Relaxed structures: WMoO6

Hydrostatic pressure was applied to WMoO6. The atoms and the lattice relaxed at each pressure.

WMoO6 (Imma), unstable to distortion according to a learned potential, relaxed in rev-vdW-DF2 (CP2K):
{"group": "Imma", "cell": {"a": 7.499, "b": 7.5, "c": 8.03}, "sites": [["Mo", "4e", 0, 0.25, 0.788], ["O", "4c", 0.25, 0.25, 0.25], ["O", "4d", 0.25, 0.25, 0.75], ["O", "4e", 0, 0.25, 0.0042], ["O", "4e", 0, 0.25, 0.5033], ["O", "8h", 0, 0.0006, 0.2487], ["W", "4e", 0, 0.25, 0.2872]]}

WMoO6 (Imma), at 1.5 GPa, relaxed in r2SCAN (VASP):
{"group": "Imma", "cell": {"a": 7.474, "b": 7.475, "c": 7.975}, "sites": [["Mo", "4e", 0, 0.25, 0.038], ["O", "4a", 0, 0, 0], ["O", "4b", 0, 0, 0.5], ["O", "4e", 0, 0.25, 0.2538], ["O", "4e", 0, 0.25, 0.7555], ["O", "8i", 0.2496, 0.25, 0.0017], ["W", "4e", 0, 0.25, 0.5374]]}

WMoO6 (Imma), at 1.5 GPa, relaxed in PBEsol (VASP):
{"group": "Imma", "cell": {"a": 7.484, "b": 7.485, "c": 7.885}, "sites": [["Mo", "4e", 0, 0.25, 0.0354], ["O", "4a", 0, 0, 0], ["O", "4b", 0, 0, 0.5], ["O", "4e", 0, 0.25, 0.2552], ["O", "4e", 0, 0.25, 0.7569], ["O", "8i", 0.2494, 0.25, 0.0016], ["W", "4e", 0, 0.25, 0.5347]]}

WMoO6 (Imma), at 1.5 GPa, relaxed in rev-vdW-DF2 (CP2K):
{"group": "Imma", "cell": {"a": 7.486, "b": 7.487, "c": 7.963}, "sites": [["Mo", "4e", 0, 0.25, 0.7877], ["O", "4c", 0.25, 0.25, 0.25], ["O", "4d", 0.25, 0.25, 0.75], ["O", "4e", 0, 0.25, 0.0059], ["O", "4e", 0, 0.25, 0.505], ["O", "8h", 0, 0.0005, 0.2489], ["W", "4e", 0, 0.25, 0.2869]]}

WMoO6 (Imma), at 3 GPa, relaxed in r2SCAN (VASP):
{"group": "Imma", "cell": {"a": 7.461, "b": 7.461, "c": 7.924}, "sites": [["Mo", "4e", 0, 0.25, 0.0379], ["O", "4a", 0, 0, 0], ["O", "4b", 0, 0, 0.5], ["O", "4e", 0, 0.25, 0.2552], ["O", "4e", 0, 0.25, 0.7569], ["O", "8i", 0.2495, 0.25, 0.0017], ["W", "4e", 0, 0.25, 0.5372]]}

WMoO6 (Imma), at 3 GPa, relaxed in PBEsol (VASP):
{"group": "Imma", "cell": {"a": 7.47, "b": 7.471, "c": 7.844}, "sites": [["Mo", "4e", 0, 0.25, 0.0354], ["O", "4a", 0, 0, 0], ["O", "4b", 0, 0, 0.5], ["O", "4e", 0, 0.25, 0.2564], ["O", "4e", 0, 0.25, 0.7581], ["O", "8i", 0.2493, 0.25, 0.0016], ["W", "4e", 0, 0.25, 0.5347]]}

WMoO6 (Imma), at 3 GPa, relaxed in rev-vdW-DF2 (CP2K):
{"group": "Imma", "cell": {"a": 7.471, "b": 7.472, "c": 7.91}, "sites": [["Mo", "4e", 0, 0.25, 0.7877], ["O", "4c", 0.25, 0.25, 0.25], ["O", "4d", 0.25, 0.25, 0.75], ["O", "4e", 0, 0.25, 0.0076], ["O", "4e", 0, 0.25, 0.5066], ["O", "8h", 0, 0.0004, 0.249], ["W", "4e", 0, 0.25, 0.2869]]}

WMoO6 (Imma), at 4.5 GPa, relaxed in rev-vdW-DF2 (CP2K):
{"group": "Imma", "cell": {"a": 7.456, "b": 7.457, "c": 7.868}, "sites": [["Mo", "4e", 0, 0.25, 0.7878], ["O", "4c", 0.25, 0.25, 0.25], ["O", "4d", 0.25, 0.25, 0.75], ["O", "4e", 0, 0.25, 0.0089], ["O", "4e", 0, 0.25, 0.508], ["O", "8h", 0, 0.0004, 0.249], ["W", "4e", 0, 0.25, 0.2871]]}
